Relaxed structures: Zr4CO

In Zr4CO, a fraction x of the O atoms was replaced by S. Every composition used one cell of 12 atoms with 2 of these sites, and the atoms and the lattice relaxed.

Zr4CO (P2/m), relaxed in r2SCAN (our DFT code):
{"group": "P2/m", "cell": {"a": 5.301, "b": 3.318, "c": 5.691, "beta": 90.77}, "sites": [["C", "1a", 0, 0, 0], ["O", "1f", 0, 0.5, 0.5], ["Zr", "2m", 0.2459, 0, 0.6771], ["Zr", "2n", 0.2476, 0.5, 0.1665]]}

Zr4CO (P2/m), relaxed in MS-B86bl (VASP):
{"group": "P2/m", "cell": {"a": 5.302, "b": 3.317, "c": 5.703, "beta": 90.46}, "sites": [["C", "1a", 0, 0, 0], ["O", "1f", 0, 0.5, 0.5], ["Zr", "2m", 0.2459, 0, 0.6765], ["Zr", "2n", 0.2473, 0.5, 0.1646]]}

Zr4CO (P2/m), relaxed in HSE06 (our DFT code):
{"group": "P2/m", "cell": {"a": 5.283, "b": 3.317, "c": 5.661, "beta": 91.81}, "sites": [["C", "1a", 0, 0, 0], ["O", "1f", 0, 0.5, 0.5], ["Zr", "2m", 0.2423, 0, 0.6811], ["Zr", "2n", 0.2481, 0.5, 0.169]]}

Zr8C2SO (C2/m), relaxed in PBEsol (our DFT code):
{"group": "C2/m", "cell": {"a": 10.665, "b": 6.666, "c": 7.841, "beta": 132.11}, "sites": [["C", "4e", 0.25, 0.25, 0], ["O", "2c", 0, 0, 0.5], ["S", "2d", 0, 0.5, 0.5], ["Zr", "4i", 0.0504, 0, 0.8392], ["Zr", "4i", 0.053, 0.5, 0.8544], ["Zr", "8j", 0.2186, 0.238, 0.6811]]}

Zr8C2SO (C2/m), relaxed in MS-B86bl (VASP):
{"group": "C2/m", "cell": {"a": 10.782, "b": 6.726, "c": 7.915, "beta": 132.02}, "sites": [["C", "4e", 0.25, 0.25, 0], ["O", "2c", 0, 0, 0.5], ["S", "2d", 0, 0.5, 0.5], ["Zr", "4i", 0.0508, 0, 0.8407], ["Zr", "4i", 0.0536, 0.5, 0.8549], ["Zr", "8j", 0.2205, 0.2395, 0.6832]]}

Zr8C2SO (C2/m), relaxed in HSE06 (our DFT code):
{"group": "C2/m", "cell": {"a": 10.751, "b": 6.689, "c": 7.872, "beta": 131.96}, "sites": [["C", "4e", 0.25, 0.25, 0], ["O", "2c", 0, 0, 0.5], ["S", "2d", 0, 0.5, 0.5], ["Zr", "4i", 0.051, 0, 0.8406], ["Zr", "4i", 0.0541, 0.5, 0.855], ["Zr", "8j", 0.2211, 0.2399, 0.6832]]}

Zr4CS (P2/m), relaxed in r2SCAN (our DFT code):
{"group": "P2/m", "cell": {"a": 5.47, "b": 3.408, "c": 6.064, "beta": 91.43}, "sites": [["C", "1a", 0, 0, 0], ["S", "1f", 0, 0.5, 0.5], ["Zr", "2m", 0.2672, 0, 0.3039], ["Zr", "2n", 0.2433, 0.5, 0.857]]}

Zr4CS (P2/m), relaxed in PBEsol (our DFT code):
{"group": "P2/m", "cell": {"a": 5.41, "b": 3.373, "c": 6.005, "beta": 91.4}, "sites": [["C", "1a", 0, 0, 0], ["S", "1f", 0, 0.5, 0.5], ["Zr", "2m", 0.2656, 0, 0.3049], ["Zr", "2n", 0.2427, 0.5, 0.8572]]}
